Relaxed structures: In2GaBP4

In In2GaBP4, one P atom in 16 (site 4 of 4) was replaced by Ge or As. All runs used one cell of 32 atoms, in which the atoms and the lattice relaxed.

In2GaBP4 (Pm), relaxed in r2SCAN (our DFT code):
{"group": "Pm", "cell": {"a": 6.675, "b": 3.863, "c": 6.776, "beta": 109.29}, "sites": [["B", "1a", 0.0044, 0, 0.994], ["Ga", "1b", 0.4951, 0.5, 0.9976], ["In", "1a", 0.5038, 0, 0.4935], ["In", "1b", 0.9958, 0.5, 0.4973], ["P", "1a", 0.3348, 0, 0.099], ["P", "1a", 0.8961, 0, 0.6815], ["P", "1b", 0.3822, 0.5, 0.641], ["P", "1b", 0.8879, 0.5, 0.0961]]}

In2GaBP4 (Pm), relaxed in PBEsol (our DFT code):
{"group": "Pm", "cell": {"a": 6.632, "b": 3.836, "c": 6.747, "beta": 109.22}, "sites": [["B", "1a", 0.0038, 0, 0.9961], ["Ga", "1b", 0.4956, 0.5, 0.9979], ["In", "1a", 0.5047, 0, 0.4922], ["In", "1b", 0.9945, 0.5, 0.4962], ["P", "1a", 0.3333, 0, 0.0984], ["P", "1a", 0.8971, 0, 0.6838], ["P", "1b", 0.3819, 0.5, 0.6406], ["P", "1b", 0.8892, 0.5, 0.0947]]}

In2GaBP4 (Pm), relaxed in HSE06 (our DFT code):
{"group": "Pm", "cell": {"a": 6.686, "b": 3.849, "c": 6.776, "beta": 109.53}, "sites": [["B", "1a", 0.0041, 0, 0.9948], ["Ga", "1b", 0.4953, 0.5, 0.9975], ["In", "1a", 0.5038, 0, 0.4937], ["In", "1b", 0.9962, 0.5, 0.4977], ["P", "1a", 0.3343, 0, 0.0992], ["P", "1a", 0.8955, 0, 0.681], ["P", "1b", 0.3816, 0.5, 0.6402], ["P", "1b", 0.8891, 0.5, 0.0959]]}

In2GaBP4 (Pm), relaxed in HISS (our DFT code):
{"group": "Pm", "cell": {"a": 6.648, "b": 3.828, "c": 6.733, "beta": 109.48}, "sites": [["B", "1a", 0.0035, 0, 0.9944], ["Ga", "1b", 0.4954, 0.5, 0.9979], ["In", "1a", 0.5035, 0, 0.4938], ["In", "1b", 0.997, 0.5, 0.4979], ["P", "1a", 0.3353, 0, 0.0996], ["P", "1a", 0.8949, 0, 0.6792], ["P", "1b", 0.382, 0.5, 0.6407], ["P", "1b", 0.8884, 0.5, 0.0965]]}

In2GaBP4 (Pm), relaxed in LDA (CP2K):
{"group": "Pm", "cell": {"a": 6.588, "b": 3.814, "c": 6.707, "beta": 109.2}, "sites": [["B", "1a", 0.004, 0, 0.9961], ["Ga", "1b", 0.4955, 0.5, 0.9977], ["In", "1a", 0.5046, 0, 0.4921], ["In", "1b", 0.9942, 0.5, 0.4962], ["P", "1a", 0.3339, 0, 0.0984], ["P", "1a", 0.8972, 0, 0.684], ["P", "1b", 0.3818, 0.5, 0.6405], ["P", "1b", 0.8889, 0.5, 0.0949]]}

Ge substituting for P (site 4 of 4) in In2GaBP4 (Pm), 1 in 16, relaxed in r2SCAN (our DFT code):
32
Lattice="4.4055 0 6.3627 -6.7093 7.6932 0.0706 -6.7093 -7.6932 0.0706" pbc="T T T"
Ga -10.172 1.923 0.16
Ge -7.618 1.923 0.638
P -7.694 -5.77 0.703
P -4.721 -3.828 0.699
P -7.653 -1.915 0.674
P -4.661 -0.023 0.675
P -4.661 3.869 0.675
P -7.653 5.761 0.674
P -11.431 -0.018 0.769
In -4.474 -3.837 3.222
In -7.884 -1.897 3.234
In -1.174 -1.95 3.163
In -4.468 0.005 3.203
In -1.184 1.923 3.192
In -4.468 3.842 3.203
In -11.183 -0.009 3.293
In -7.928 1.923 3.288
P 1.076 -1.938 4.104
P 1.08 1.923 4.101
P -5.633 -1.908 4.174
P -5.619 1.923 4.211
P -2.275 -3.84 4.422
P -2.252 -0.029 4.362
P -2.252 3.876 4.362
P -8.984 -0.006 4.493
B -2.288 -3.791 6.417
Ga 1.046 -1.938 6.386
B -2.229 -0.063 6.368
Ga 1.026 1.923 6.386
B -2.229 3.91 6.368
B -2.288 7.638 6.417
Ga -5.663 -1.909 6.456

Ge substituting for P (site 4 of 4) in In2GaBP4 (Pm), 1 in 16, relaxed in PBEsol (our DFT code):
32
Lattice="4.3803 0 6.3369 -6.6711 7.6358 0.0703 -6.6711 -7.6358 0.0703" pbc="T T T"
Ga -10.108 1.909 0.174
Ge -7.564 1.909 0.617
P -7.638 -5.727 0.693
P -4.708 -3.802 0.693
P -7.601 -1.904 0.663
P -4.646 -0.026 0.668
P -4.646 3.844 0.668
P -7.601 5.722 0.663
P -11.379 -0.016 0.764
In -1.17 -1.942 3.143
In -4.437 -3.808 3.202
In -7.841 -1.876 3.213
In -4.439 0.007 3.183
In -1.179 1.909 3.177
In -4.439 3.811 3.183
In -11.108 -0.01 3.272
In -7.882 1.909 3.258
P 1.07 -1.923 4.088
P 1.077 1.909 4.085
P -5.601 -1.895 4.158
P -5.589 1.909 4.202
P -2.257 -3.818 4.417
P -2.238 -0.034 4.351
P -2.238 3.852 4.351
P -8.928 0 4.488
B -2.221 -0.083 6.347
B -2.221 3.901 6.347
B -2.288 -3.78 6.405
Ga -5.63 -1.89 6.437
Ga 1.041 -1.928 6.366
Ga 1.016 1.909 6.365
B -2.288 7.598 6.405

Ge substituting for P (site 4 of 4) in In2GaBP4 (Pm), 1 in 16, relaxed in LDA (CP2K):
32
Lattice="4.3525 0 6.3038 -6.6237 7.5868 0.0666 -6.6237 -7.5868 0.0666" pbc="T T T"
Ga -10.024 1.897 0.164
Ge -7.515 1.897 0.62
P -7.585 -5.69 0.685
P -4.668 -3.779 0.686
P -7.55 -1.892 0.658
P -4.612 -0.025 0.662
P -4.612 3.818 0.662
P -7.55 5.685 0.658
P -11.291 -0.014 0.752
In -1.162 -1.926 3.126
In -4.403 -3.784 3.179
In -7.785 -1.867 3.193
In -11.027 -0.009 3.245
In -4.406 0.008 3.161
In -7.825 1.897 3.23
In -1.171 1.897 3.158
In -4.406 3.785 3.161
P -5.559 -1.883 4.133
P 1.064 -1.91 4.066
P 1.07 1.897 4.062
P -5.55 1.897 4.175
P -2.222 -0.032 4.33
P -2.222 3.825 4.33
P -2.238 -3.794 4.391
P -8.862 0 4.457
Ga 1.037 -1.915 6.331
B -2.204 -0.075 6.314
Ga 1.012 1.897 6.328
B -2.204 3.868 6.314
B -2.266 -3.755 6.367
Ga -5.587 -1.879 6.397
B -2.266 7.549 6.367

As substituting for P (site 4 of 4) in In2GaBP4 (Pm), 1 in 16, relaxed in r2SCAN (our DFT code):
32
Lattice="4.4475 0 6.398 -6.6894 7.7535 0.013 -6.6894 -7.7535 0.013" pbc="T T T"
P -7.669 -5.815 0.641
P -4.686 -3.869 0.644
P -7.633 -1.948 0.619
P -4.651 -0.024 0.642
As -7.668 1.938 0.637
P -4.651 3.9 0.642
P -7.633 5.824 0.619
P -11.375 -0.007 0.657
In -4.429 -3.877 3.173
In -1.143 -1.955 3.176
In -7.832 -1.922 3.189
In -11.119 0 3.185
In -4.429 -0.005 3.175
In -1.151 1.938 3.202
In -4.429 3.882 3.175
In -7.85 1.938 3.257
P -5.573 -1.939 4.113
P 1.116 -1.938 4.1
P -5.568 1.938 4.113
P 1.118 1.938 4.1
P -2.233 -3.868 4.386
P -8.923 -0.009 4.399
P -2.214 -0.023 4.36
P -2.214 3.899 4.36
B -2.209 -3.845 6.383
Ga 1.089 -1.95 6.382
Ga -5.6 -1.926 6.395
B -2.16 -0.12 6.353
B -8.899 -0.032 6.396
Ga -5.675 1.938 6.394
Ga 1.069 1.938 6.383
B -2.16 3.997 6.353

As substituting for P (site 4 of 4) in In2GaBP4 (Pm), 1 in 16, relaxed in PBEsol (our DFT code):
32
Lattice="4.426 0 6.3754 -6.649 7.7007 0.0074 -6.649 -7.7007 0.0074" pbc="T T T"
P -7.61 -5.776 0.628
P -4.67 -3.844 0.635
P -7.581 -1.936 0.604
P -11.319 -0.006 0.642
P -4.634 -0.023 0.63
As -7.607 1.925 0.612
P -4.634 3.874 0.63
P -7.581 5.786 0.604
In -4.389 -3.85 3.148
In -4.391 -0.005 3.149
In -4.391 3.855 3.149
In -7.784 -1.906 3.163
In -1.135 -1.944 3.156
In -11.038 0 3.155
In -7.803 1.925 3.228
In -1.137 1.925 3.184
P -5.535 -1.926 4.091
P 1.114 -1.925 4.084
P -5.531 1.925 4.089
P 1.121 1.925 4.086
P -2.194 -0.022 4.348
P -2.194 3.872 4.348
P -2.214 -3.843 4.381
P -8.863 -0.007 4.388
B -2.151 -0.115 6.334
B -2.151 3.965 6.334
B -2.203 -3.832 6.37
Ga -5.56 -1.912 6.369
Ga 1.089 -1.939 6.362
B -8.852 -0.018 6.377
Ga -5.636 1.925 6.366
Ga 1.069 1.925 6.365

As substituting for P (site 4 of 4) in In2GaBP4 (Pm), 1 in 16, relaxed in HSE06 (our DFT code):
32
Lattice="4.4444 0 6.3814 -6.701 7.7225 0.0243 -6.701 -7.7225 0.0243" pbc="T T T"
P -7.672 -5.792 0.648
P -7.643 -1.94 0.633
As -7.671 1.931 0.647
P -7.643 5.802 0.633
P -4.7 -3.854 0.652
P -11.401 -0.007 0.677
P -4.665 -0.021 0.65
P -4.665 3.883 0.65
In -4.442 -3.862 3.176
In -7.847 -1.916 3.202
In -1.146 -1.945 3.177
In -11.143 0.001 3.2
In -4.441 -0.006 3.179
In -1.155 1.931 3.199
In -4.441 3.867 3.179
In -7.864 1.931 3.27
P -5.59 -1.932 4.112
P 1.111 -1.93 4.088
P -5.584 1.931 4.113
P 1.11 1.931 4.088
P -2.246 -3.852 4.379
P -8.947 -0.009 4.403
P -2.228 -0.021 4.354
P -2.228 3.882 4.354
B -2.229 -3.838 6.382
Ga -5.62 -1.92 6.396
Ga 1.081 -1.941 6.372
B -2.18 -0.104 6.353
B -8.93 -0.023 6.406
Ga -5.694 1.931 6.395
Ga 1.063 1.931 6.373
B -2.18 3.966 6.353

As substituting for P (site 4 of 4) in In2GaBP4 (Pm), 1 in 16, relaxed in HISS (our DFT code):
32
Lattice="4.4225 0 6.3467 -6.6662 7.6813 0.023 -6.6662 -7.6813 0.023" pbc="T T T"
P -7.61 -1.928 0.63
P -4.635 -0.02 0.647
As -7.635 1.92 0.643
P -4.635 3.861 0.647
P -7.61 5.769 0.63
P -7.637 -5.761 0.652
P -4.669 -3.833 0.652
P -11.336 -0.007 0.675
In -4.421 -3.839 3.16
In -7.804 -1.905 3.182
In -1.138 -1.936 3.159
In -11.088 -0.001 3.183
In -4.418 -0.002 3.16
In -7.823 1.92 3.249
In -1.14 1.92 3.183
In -4.418 3.843 3.16
P -5.561 -1.918 4.09
P 1.106 -1.923 4.067
P -5.557 1.92 4.09
P 1.111 1.92 4.071
P -2.235 -3.832 4.347
P -2.214 -0.019 4.317
P -2.214 3.859 4.317
P -8.901 -0.009 4.37
B -2.218 -3.817 6.346
Ga 1.076 -1.931 6.337
B -2.171 -0.095 6.315
Ga 1.06 1.92 6.342
B -2.171 3.936 6.315
Ga -5.591 -1.91 6.36
B -8.884 -0.024 6.369
Ga -5.663 1.92 6.358

As substituting for P (site 4 of 4) in In2GaBP4 (Pm), 1 in 16, relaxed in LDA (CP2K):
32
Lattice="4.3973 0 6.3384 -6.6047 7.6565 0.0065 -6.6047 -7.6565 0.0065" pbc="T T T"
P -7.562 -5.742 0.624
P -4.635 -3.822 0.631
P -7.532 -1.926 0.6
P -11.24 -0.006 0.637
P -4.599 -0.024 0.626
As -7.559 1.914 0.609
P -4.599 3.852 0.626
P -7.532 5.754 0.6
In -4.36 -3.828 3.128
In -7.734 -1.897 3.144
In -1.129 -1.931 3.137
In -10.965 -0.001 3.135
In -4.362 -0.005 3.129
In -4.362 3.833 3.129
In -7.752 1.914 3.207
In -1.132 1.914 3.165
P -5.499 -1.915 4.066
P 1.106 -1.914 4.06
P -5.494 1.914 4.064
P 1.113 1.914 4.062
P -2.18 -0.021 4.324
P -2.18 3.85 4.324
P -2.198 -3.821 4.355
P -8.803 -0.007 4.361
B -2.186 -3.808 6.331
Ga -5.522 -1.901 6.33
Ga 1.083 -1.927 6.324
B -2.134 -0.118 6.296
B -8.79 -0.02 6.337
Ga -5.597 1.914 6.326
Ga 1.062 1.914 6.327
B -2.134 3.946 6.296
